Crystal record: Ti2Ta2Ru5Al (Amm2)

The starting structure is that of TaRu (Pm-3m), with 2/5 of the Ta replaced by Ti and 1/5 of the Ta replaced by Al in one ordered arrangement.

The geometry is from r2SCAN (VASP, 450 eV cutoff) under symmetry constraints. Values from PBEsol (VASP) and the machine-learned potential MACE-MPA-0 follow a separate relaxation.

Computing times, on virtual CPUs of a shared server
Method | k-points | One run
r2SCAN (VASP) | 10×7×7 | not given
r2SCAN (GPAW) | 10×7×7 | 21 min on 8 CPUs
PBEsol (VASP) | 10×7×7 | not given
MACE-MPA-0 | n/a | under 1 s on 1 CPU
One run is the wall time to compute the 10-atom cell from scratch, at fixed geometry with those k-points, plus any analysis of its bands, orbitals and charges, which differs between methods.

The density of states is a broadened average over interpolated bands, and can be 20% or more from the value at the Fermi level itself. The orbitals' densities at the program's own Fermi level add up to more than the r2SCAN density of states. Two such values in three are over 10% too low, and some by half.

The crystal is orthorhombic (Amm2). Its primitive cell in fractional coordinates:
a, b, c = 3.103, 4.369, 11.121 Å; α, β, γ = 101.33°, 90°, 90°
Al 0.5 0.1028 0.2057
Ti 0.5 0.6976 0.3951
Ti 0.5 0.2966 0.5932
Ru 0 0.0012 0.0023
Ru 0 0.6011 0.2023
Ru 0 0.2001 0.4002
Ru 0 0.7981 0.5962
Ru 0 0.4 0.8
Ta 0.5 0.5044 0.0087
Ta 0.5 0.8982 0.7964

At 0 K, MACE-MPA-0 finds no imaginary vibration in a supercell of 80 atoms.

Formation energy (eV/atom): r2SCAN gives −0.713, PBEsol gives −0.619, MACE-MPA-0 gives −0.634
Volume per atom (Å³): r2SCAN gives 14.79, PBEsol gives 14.51, MACE-MPA-0 gives 14.88
Bulk modulus (GPa): MACE-MPA-0 gives 245
Density of states at E_F (states/eV per atom): r2SCAN gives 0.29, PBEsol gives 0.34

It has no band gap in r2SCAN, and the states at the Fermi level are mainly Ru d and Ta d.